Relaxed structures: Hf2CN

A uniaxial stress strained Hf2CN along [0001]. Positive strain is tensile. Indices refer to the conventional cell of the ordered crystal (R-3m). On the cubic axes of the simpler crystal in which C and N aren't told apart, [0001] is of the type <111>. The atoms and the rest of the lattice relaxed, so that the only stress is the imposed one.

Hf2CN (R-3m), +1% uniaxial strain along [0001], relaxed in LDA (GPAW):
{"group": "R-3m", "cell": {"a": 3.194, "c": 15.832}, "sites": [["C", "3a", 0, 0, 0], ["Hf", "6c", 0, 0, 0.2511], ["N", "3b", 0, 0, 0.5]]}

Hf2CN (R-3m), +2% uniaxial strain along [0001], relaxed in LDA (GPAW):
{"group": "R-3m", "cell": {"a": 3.187, "c": 15.989}, "sites": [["C", "3a", 0, 0, 0], ["Hf", "6c", 0, 0, 0.2512], ["N", "3b", 0, 0, 0.5]]}

Hf2CN (R-3m), +3% uniaxial strain along [0001], relaxed in LDA (GPAW):
{"group": "R-3m", "cell": {"a": 3.18, "c": 16.146}, "sites": [["C", "3a", 0, 0, 0], ["Hf", "6c", 0, 0, 0.2514], ["N", "3b", 0, 0, 0.5]]}

Hf2CN (R-3m), +3% uniaxial strain along [0001], other dimensions held, relaxed in LDA (GPAW):
{"group": "R-3m", "cell": {"a": 3.201, "c": 16.146}, "sites": [["C", "3a", 0, 0, 0], ["Hf", "6c", 0, 0, 0.2514], ["N", "3b", 0, 0, 0.5]]}
